GaAl2As2Bi (P3m1)

This crystal was derived from GaAl2As2Sb (P3m1; itself made from AlAs by substitution) by replacing Sb by Bi.

r2SCAN: meta-GGA DFT (our DFT code), gave the structure
PBEsol: plane-wave DFT (our DFT code), relaxed for itself
PET-OMAD-S: machine-learned potential, relaxed for itself

Computing times, on virtual CPUs of a shared Intel Xeon (Granite Rapids) server
Method | k-points | One run
r2SCAN (our DFT code) | 10×10×4 | 2.5 min on 1 CPU
r2SCAN (VASP) | 10×10×4 | not given
PBEsol (our DFT code) | 10×10×4 | 1.7 min on 1 CPU
r2SCAN+D4 (our DFT code) | 10×10×4 | 2.2 min on 1 CPU
HSE06+D3(BJ) (VASP) | 6×6×2 | not given
PET-OMAD-S | n/a | under 1 s on 1 CPU
One run is the wall time to compute the 6-atom cell from scratch, at fixed geometry with those k-points, plus any analysis of its bands, orbitals and charges, which differs between methods.

The density of states is a broadened average over interpolated bands, and can be 20% or more from the value at the Fermi level itself.

The crystal is trigonal (P3m1). Its primitive cell in extended XYZ format, in Å:
6
Lattice="4.1674 0 0 -2.0837 3.6091 0 0 0 10.2734" pbc="T T T"
Al 0 0 0.212
Al 2.084 1.203 6.65
Ga 0 2.406 3.434
As 0 2.406 5.906
As 0 0 2.667
Bi 2.084 1.203 9.382

At 0 K, PBEsol finds no imaginary vibration at the zone centre.

Property | r2SCAN | PBEsol | PET-OMAD-S
Formation energy (eV/atom) | −0.296 | −0.154 | −0.155
Volume per atom (Å³) | 25.75 | 25.63 | 25.61
Bulk modulus (GPa) | 60 | 58 | 54
Density of states at E_F (states/eV per atom) | 0.03 | 0.05 | n/a
Shear modulus (GPa) | 35 | 30 | 26
Debye temperature from elasticity (K) | 293 | 271 | 253
Highest phonon at Γ (cm⁻¹) | n/a | 356 | 345

It has no band gap in r2SCAN, and the states at the Fermi level are mainly Bi p.